Relaxed structures: BeS

Hydrostatic pressure was applied to BeS. The atoms and the lattice relaxed at each pressure.

BeS (F-43m), at 1.5 GPa, relaxed in r2SCAN (our DFT code):
{"group": "F-43m", "cell": {"a": 4.844}, "sites": [["Be", "4a", 0, 0, 0], ["S", "4d", 0.25, 0.25, 0.75]]}

BeS (F-43m), at 1.5 GPa, relaxed in PBEsol (our DFT code):
{"group": "F-43m", "cell": {"a": 4.814}, "sites": [["Be", "4a", 0, 0, 0], ["S", "4c", 0.25, 0.25, 0.25]]}

BeS (F-43m), at 3 GPa, relaxed in r2SCAN (our DFT code):
{"group": "F-43m", "cell": {"a": 4.822}, "sites": [["Be", "4a", 0, 0, 0], ["S", "4d", 0.25, 0.25, 0.75]]}

BeS (F-43m), at 4.5 GPa, relaxed in r2SCAN (our DFT code):
{"group": "F-43m", "cell": {"a": 4.8}, "sites": [["Be", "4a", 0, 0, 0], ["S", "4d", 0.25, 0.25, 0.75]]}

BeS (F-43m), at 4.5 GPa, relaxed in PBEsol (our DFT code):
{"group": "F-43m", "cell": {"a": 4.77}, "sites": [["Be", "4a", 0, 0, 0], ["S", "4d", 0.25, 0.25, 0.75]]}

BeS (F-43m), at 4.5 GPa, relaxed in LDA (VASP):
{"group": "F-43m", "cell": {"a": 4.739}, "sites": [["Be", "4a", 0, 0, 0], ["S", "4c", 0.25, 0.25, 0.25]]}
